Relaxed structures: Ga4Se3S

The amount of Hg in Ga4Se3S was varied, by putting it in place of one Ga atom (site 2 of 8) in cells of 48 and 16 atoms. In each cell the atoms and the lattice relaxed.

Ga4Se3S (P3m1), relaxed in r2SCAN+D3(BJ) (VASP):
{"group": "P3m1", "cell": {"a": 3.71, "c": 31.836}, "sites": [["Ga", "1a", 0, 0, 0.036], ["Ga", "1a", 0, 0, 0.4661], ["Ga", "1a", 0, 0, 0.5423], ["Ga", "1a", 0, 0, 0.9597], ["Ga", "1b", "1/3", "2/3", 0.2128], ["Ga", "1b", "1/3", "2/3", 0.289], ["Ga", "1c", "2/3", "1/3", 0.7125], ["Ga", "1c", "2/3", "1/3", 0.7891], ["S", "1a", 0, 0, 0.6809], ["S", "1a", 0, 0, 0.8207], ["Se", "1a", 0, 0, 0.1758], ["Se", "1a", 0, 0, 0.3259], ["Se", "1b", "1/3", "2/3", 0.4292], ["Se", "1b", "1/3", "2/3", 0.5793], ["Se", "1c", "2/3", "1/3", 0.0729], ["Se", "1c", "2/3", "1/3", 0.9228]]}

Ga4Se3S (P3m1), relaxed in rev-vdW-DF2 (VASP):
{"group": "P3m1", "cell": {"a": 3.744, "c": 31.817}, "sites": [["Ga", "1a", 0, 0, 0.0362], ["Ga", "1a", 0, 0, 0.4663], ["Ga", "1a", 0, 0, 0.5433], ["Ga", "1a", 0, 0, 0.9592], ["Ga", "1b", "1/3", "2/3", 0.2123], ["Ga", "1b", "1/3", "2/3", 0.2893], ["Ga", "1c", "2/3", "1/3", 0.7118], ["Ga", "1c", "2/3", "1/3", 0.7891], ["S", "1a", 0, 0, 0.6795], ["S", "1a", 0, 0, 0.8213], ["Se", "1a", 0, 0, 0.1746], ["Se", "1a", 0, 0, 0.327], ["Se", "1b", "1/3", "2/3", 0.4286], ["Se", "1b", "1/3", "2/3", 0.581], ["Se", "1c", "2/3", "1/3", 0.0739], ["Se", "1c", "2/3", "1/3", 0.9215]]}

Hg substituting for Ga (site 2 of 8) in Ga4Se3S (P3m1), 4.17% Hg, relaxed in r2SCAN+D3(BJ) (VASP):
{"group": "P31m", "cell": {"a": 6.462, "c": 31.462}, "sites": [["Ga", "1a", 0, 0, 0.036], ["Ga", "1a", 0, 0, 0.4604], ["Ga", "1a", 0, 0, 0.9588], ["Ga", "2b", "1/3", "2/3", 0.0361], ["Ga", "2b", "1/3", "2/3", 0.4687], ["Ga", "2b", "1/3", "2/3", 0.5467], ["Ga", "2b", "1/3", "2/3", 0.9589], ["Ga", "3c", 0, 0.3341, 0.213], ["Ga", "3c", 0, 0.3342, 0.2902], ["Ga", "3c", 0, 0.666, 0.7878], ["Ga", "3c", 0, 0.6662, 0.7102], ["Hg", "1a", 0, 0, 0.5387], ["S", "1a", 0, 0, 0.6791], ["S", "1a", 0, 0, 0.8194], ["S", "2b", "1/3", "2/3", 0.6789], ["S", "2b", "1/3", "2/3", 0.8197], ["Se", "1a", 0, 0, 0.1762], ["Se", "1a", 0, 0, 0.3269], ["Se", "2b", "1/3", "2/3", 0.1759], ["Se", "2b", "1/3", "2/3", 0.3273], ["Se", "3c", 0, 0.3435, 0.4289], ["Se", "3c", 0, 0.3509, 0.5831], ["Se", "3c", 0, 0.6666, 0.9219], ["Se", "3c", 0, 0.6668, 0.0732]]}

Hg substituting for Ga (site 2 of 8) in Ga4Se3S (P3m1), 4.17% Hg, relaxed in rev-vdW-DF2 (VASP):
{"group": "P31m", "cell": {"a": 6.52, "c": 31.458}, "sites": [["Ga", "1a", 0, 0, 0.0361], ["Ga", "1a", 0, 0, 0.4604], ["Ga", "1a", 0, 0, 0.9582], ["Ga", "2b", "1/3", "2/3", 0.0361], ["Ga", "2b", "1/3", "2/3", 0.4684], ["Ga", "2b", "1/3", "2/3", 0.5472], ["Ga", "2b", "1/3", "2/3", 0.9582], ["Ga", "3c", 0, 0.3335, 0.2128], ["Ga", "3c", 0, 0.3336, 0.2907], ["Ga", "3c", 0, 0.6666, 0.7881], ["Ga", "3c", 0, 0.6671, 0.7099], ["Hg", "1a", 0, 0, 0.5395], ["S", "1a", 0, 0, 0.6778], ["S", "1a", 0, 0, 0.8206], ["S", "2b", "1/3", "2/3", 0.678], ["S", "2b", "1/3", "2/3", 0.8206], ["Se", "1a", 0, 0, 0.175], ["Se", "1a", 0, 0, 0.3284], ["Se", "2b", "1/3", "2/3", 0.1749], ["Se", "2b", "1/3", "2/3", 0.3285], ["Se", "3c", 0, 0.3437, 0.4278], ["Se", "3c", 0, 0.3512, 0.5845], ["Se", "3c", 0, 0.6667, 0.074], ["Se", "3c", 0, 0.6667, 0.9205]]}

Hg substituting for Ga (site 2 of 8) in Ga4Se3S (P3m1), 12.5% Hg, spin-polarized, relaxed in r2SCAN+D3(BJ) (VASP):
16
Lattice="3.7095 0 0 -1.8548 3.2126 0 0 0 31.9452" pbc="T T T"
Ga 0 0 1.126
Se 1.855 1.071 2.303
Se 0 0 5.571
Ga 0 2.142 6.747
Ga 0 2.142 9.176
Se 0 0 10.347
Se 0 2.142 13.561
Ga 0 0 14.743
Hg 0 0 17.237
Se 0 2.142 18.923
S 0 0 21.833
Ga 1.855 1.071 22.823
Ga 1.855 1.071 25.264
S 0 0 26.274
Se 1.855 1.071 29.47
Ga 0 0 30.644

Hg substituting for Ga (site 2 of 8) in Ga4Se3S (P3m1), 12.5% Hg, spin-polarized, relaxed in rev-vdW-DF2 (VASP):
16
Lattice="3.741 0 0 -1.8705 3.2398 0 0 0 31.9224" pbc="T T T"
Ga 0 0 1.154
Se 1.871 1.08 2.356
Se 0 0 5.531
Ga 0 2.16 6.732
Ga 0 2.16 9.182
Se 0 0 10.378
Se 0 2.16 13.51
Ga 0 0 14.721
Hg 0 0 17.24
Se 0 2.16 18.95
S 0 0 21.763
Ga 1.871 1.08 22.775
Ga 1.871 1.08 25.238
S 0 0 26.271
Se 1.871 1.08 29.429
Ga 0 0 30.628
